Relaxed structures: SiGe3O8

Biaxial strain was applied to SiGe3O8 in the (010) plane. Positive strain is tensile. Indices refer to the conventional cell of the ordered crystal (C2). On the tetragonal axes of the simpler crystal in which Ge and Si aren't told apart, (010) is of the type {110}. The atoms and the rest of the lattice relaxed, so that the only stress is the imposed one.

SiGe3O8 (C2), -2.4% biaxial strain in the (010) plane, relaxed in PBE (Quantum ESPRESSO):
{"group": "C2", "cell": {"a": 7.012, "b": 7.256, "c": 7.017, "beta": 90.08}, "sites": [["Ge", "2b", 0, 0.6837, 0.5], ["Ge", "4c", 0.178, 0.0011, 0.2454], ["O", "4c", 0.0255, 0.8118, 0.288], ["O", "4c", 0.0378, 0.1945, 0.1903], ["O", "4c", 0.1822, 0.4525, 0.9555], ["O", "4c", 0.199, 0.5388, 0.5387], ["Si", "2a", 0, 0.3189, 0]]}

SiGe3O8 (C2), -2.4% biaxial strain in the (010) plane, other dimensions held, relaxed in PBE (Quantum ESPRESSO):
{"group": "C2", "cell": {"a": 7.012, "b": 7.177, "c": 7.017, "beta": 90.08}, "sites": [["Ge", "2b", 0, 0.6813, 0.5], ["Ge", "4c", 0.1771, 0.0011, 0.2452], ["O", "4c", 0.0247, 0.8096, 0.2871], ["O", "4c", 0.0361, 0.1963, 0.1911], ["O", "4c", 0.183, 0.4556, 0.9566], ["O", "4c", 0.1999, 0.5361, 0.5383], ["Si", "2a", 0, 0.3214, 0]]}
